Relaxed structures: NbPd3

In NbPd3, every Pd atom was replaced by Cu or Au. Each began in the structure of NbPd3, and the atoms and the lattice relaxed within its symmetry.

NbPd3 (P63/mmc), relaxed in r2SCAN+SOC:
{"group": "P6_3/mmc", "cell": {"a": 5.51, "c": 4.655}, "sites": [["Nb", "2c", "1/3", "2/3", 0.25], ["Pd", "6h", 0.168, 0.336, 0.75]]}

NbCu3 (P63/mmc), unstable to distortion according to a learned potential, relaxed in PBEsol:
{"group": "P6_3/mmc", "cell": {"a": 5.405, "c": 4.139}, "sites": [["Cu", "6h", 0.159, 0.3181, 0.75], ["Nb", "2c", "1/3", "2/3", 0.25]]}

NbCu3 (P63/mmc), unstable to distortion according to a learned potential, relaxed in r2SCAN+SOC:
{"group": "P6_3/mmc", "cell": {"a": 5.436, "c": 4.155}, "sites": [["Cu", "6h", 0.1585, 0.3171, 0.75], ["Nb", "2c", "1/3", "2/3", 0.25]]}

NbAu3 (P63/mmc), relaxed in PBEsol:
{"group": "P6_3/mmc", "cell": {"a": 5.892, "c": 4.567}, "sites": [["Au", "6h", 0.1692, 0.3385, 0.75], ["Nb", "2c", "1/3", "2/3", 0.25]]}

NbAu3 (P63/mmc), relaxed in r2SCAN+SOC:
{"group": "P6_3/mmc", "cell": {"a": 5.93, "c": 4.588}, "sites": [["Au", "6h", 0.1694, 0.3389, 0.75], ["Nb", "2c", "1/3", "2/3", 0.25]]}

NbAu3 (P63/mmc), held on the lattice of NbPd3, relaxed in r2SCAN:
{"group": "P6_3/mmc", "cell": {"a": 5.509, "c": 4.656}, "sites": [["Au", "6h", 0.1674, 0.3348, 0.75], ["Nb", "2c", "1/3", "2/3", 0.25]]}

NbAu3 (P63/mmc), held on the lattice of NbPd3, relaxed in PBEsol:
{"group": "P6_3/mmc", "cell": {"a": 5.479, "c": 4.614}, "sites": [["Au", "6h", 0.1674, 0.3349, 0.75], ["Nb", "2c", "1/3", "2/3", 0.25]]}

NbAu3 (P63/mmc), held on the lattice of NbPd3, relaxed in r2SCAN+SOC:
{"group": "P6_3/mmc", "cell": {"a": 5.51, "c": 4.655}, "sites": [["Au", "6h", 0.1673, 0.3346, 0.75], ["Nb", "2c", "1/3", "2/3", 0.25]]}
